Relaxed structures: InSb

One point defect at a time was put into InSb: In vacancy; In-on-Sb antisite. The perfect cell has 32 atoms. Its lattice was held, and the atoms relaxed.

A neutral In-on-Sb antisite in InSb (F-43m), 32-atom cell, spin-polarized, relaxed in PBEsol (VASP):
{"group": "I-43m", "cell": {"a": 13.044}, "sites": [["In", "2a", 0, 0, 0], ["In", "8c", 0.1234, 0.1234, 0.8766], ["In", "24g", 0.1244, 0.1244, 0.3739], ["Sb", "6b", 0, 0, 0.5], ["Sb", "24g", 0.0011, 0.2503, 0.7497]]}
